Relaxed structures: HfTiB4

In HfTiB4, one Ti atom in 9 was replaced by Nb or Ag. All runs used one cell of 54 atoms, in which the atoms and the lattice relaxed.

HfTiB4 (I-4m2), relaxed in PBEsol:
{"group": "I-4m2", "cell": {"a": 3.183, "c": 10.73}, "sites": [["B", "4e", 0, 0, 0.4142], ["B", "4f", 0, 0.5, 0.6699], ["Hf", "2a", 0, 0, 0], ["Ti", "2c", 0, 0.5, 0.25]]}

HfTiB4 (I-4m2), relaxed in r2SCAN+rVV10+SOC:
{"group": "I-4m2", "cell": {"a": 3.196, "c": 10.749}, "sites": [["B", "4e", 0, 0, 0.4144], ["B", "4f", 0, 0.5, 0.6701], ["Hf", "2a", 0, 0, 0], ["Ti", "2c", 0, 0.5, 0.25]]}

Nb substituting for Ti in HfTiB4 (I-4m2), 1 in 9, relaxed in r2SCAN:
{"group": "I-4m2", "cell": {"a": 9.62, "c": 10.769}, "sites": [["B", "4e", 0, 0, 0.4199], ["B", "4f", 0, 0.5, 0.1641], ["B", "8i", 0, 0.1667, 0.3363], ["B", "8i", 0, 0.1681, 0.1651], ["B", "8i", 0, 0.3334, 0.4199], ["B", "8i", 0, 0.3336, 0.58], ["B", "16j", 0.1662, 0.3334, 0.6641], ["B", "16j", 0.1682, 0.1683, 0.9195], ["Hf", "2d", 0, 0.5, 0.75], ["Hf", "8h", 0.1666, 0.3334, 0.25], ["Hf", "8i", 0, 0.1671, 0.7496], ["Nb", "2a", 0, 0, 0], ["Ti", "8g", 0.1665, 0.1665, 0.5], ["Ti", "8i", 0, 0.3329, 0.0001]]}

Nb substituting for Ti in HfTiB4 (I-4m2), 1 in 9, relaxed in PBEsol:
{"group": "I-4m2", "cell": {"a": 9.562, "c": 10.738}, "sites": [["B", "4e", 0, 0, 0.4197], ["B", "4f", 0, 0.5, 0.1639], ["B", "8i", 0, 0.1667, 0.3365], ["B", "8i", 0, 0.1681, 0.165], ["B", "8i", 0, 0.3334, 0.4197], ["B", "8i", 0, 0.3336, 0.5802], ["B", "16j", 0.1662, 0.3334, 0.6639], ["B", "16j", 0.1682, 0.1682, 0.0807], ["Hf", "2d", 0, 0.5, 0.75], ["Hf", "8h", 0.1666, 0.3334, 0.25], ["Hf", "8i", 0, 0.167, 0.7496], ["Nb", "2a", 0, 0, 0], ["Ti", "8g", 0.1665, 0.1665, 0.5], ["Ti", "8i", 0, 0.3331, 0.0001]]}

Nb substituting for Ti in HfTiB4 (I-4m2), 1 in 9, relaxed in r2SCAN+rVV10+SOC:
{"group": "I-4m2", "cell": {"a": 9.603, "c": 10.753}, "sites": [["B", "4e", 0, 0, 0.4199], ["B", "4f", 0, 0.5, 0.1642], ["B", "8i", 0, 0.1667, 0.3361], ["B", "8i", 0, 0.1681, 0.1652], ["B", "8i", 0, 0.3334, 0.4198], ["B", "8i", 0, 0.3336, 0.58], ["B", "16j", 0.1662, 0.3334, 0.6642], ["B", "16j", 0.1683, 0.1683, 0.0805], ["Hf", "2d", 0, 0.5, 0.75], ["Hf", "8h", 0.1665, 0.3335, 0.25], ["Hf", "8i", 0, 0.1671, 0.7496], ["Nb", "2a", 0, 0, 0], ["Ti", "8g", 0.1664, 0.1664, 0.5], ["Ti", "8i", 0, 0.3329, 0.0001]]}

Ag substituting for Ti in HfTiB4 (I-4m2), 1 in 9, relaxed in r2SCAN:
{"group": "I-4m2", "cell": {"a": 9.664, "c": 10.756}, "sites": [["Ag", "2a", 0, 0, 0], ["B", "4e", 0, 0, 0.4198], ["B", "4f", 0, 0.5, 0.1641], ["B", "8i", 0, 0.167, 0.3354], ["B", "8i", 0, 0.1715, 0.1668], ["B", "8i", 0, 0.3328, 0.5806], ["B", "8i", 0, 0.3335, 0.4211], ["B", "16j", 0.1664, 0.3323, 0.6648], ["B", "16j", 0.1718, 0.172, 0.0804], ["Hf", "2d", 0, 0.5, 0.75], ["Hf", "8h", 0.1659, 0.3341, 0.25], ["Hf", "8i", 0, 0.1666, 0.7516], ["Ti", "8g", 0.165, 0.165, 0.5], ["Ti", "8i", 0, 0.3347, 0.9995]]}

Ag substituting for Ti in HfTiB4 (I-4m2), 1 in 9, relaxed in PBEsol:
{"group": "I-4m2", "cell": {"a": 9.602, "c": 10.72}, "sites": [["Ag", "2a", 0, 0, 0], ["B", "4e", 0, 0, 0.4195], ["B", "4f", 0, 0.5, 0.1638], ["B", "8i", 0, 0.1668, 0.3356], ["B", "8i", 0, 0.1714, 0.1658], ["B", "8i", 0, 0.3327, 0.5807], ["B", "8i", 0, 0.3334, 0.4207], ["B", "16j", 0.1663, 0.3325, 0.6646], ["B", "16j", 0.1718, 0.1722, 0.0806], ["Hf", "2d", 0, 0.5, 0.75], ["Hf", "8h", 0.1661, 0.3339, 0.25], ["Hf", "8i", 0, 0.1665, 0.7515], ["Ti", "8g", 0.1652, 0.1652, 0.5], ["Ti", "8i", 0, 0.3353, 0.9995]]}

Ag substituting for Ti in HfTiB4 (I-4m2), 1 in 9, relaxed in r2SCAN+rVV10+SOC:
{"group": "I-4m2", "cell": {"a": 9.644, "c": 10.742}, "sites": [["Ag", "2a", 0, 0, 0], ["B", "4e", 0, 0, 0.4197], ["B", "4f", 0, 0.5, 0.1641], ["B", "8i", 0, 0.167, 0.3354], ["B", "8i", 0, 0.1715, 0.1666], ["B", "8i", 0, 0.3327, 0.5806], ["B", "8i", 0, 0.3335, 0.421], ["B", "16j", 0.1664, 0.3323, 0.6648], ["B", "16j", 0.1717, 0.172, 0.0805], ["Hf", "2d", 0, 0.5, 0.75], ["Hf", "8h", 0.1659, 0.3341, 0.25], ["Hf", "8i", 0, 0.1666, 0.7516], ["Ti", "8g", 0.165, 0.165, 0.5], ["Ti", "8i", 0, 0.3347, 0.9995]]}
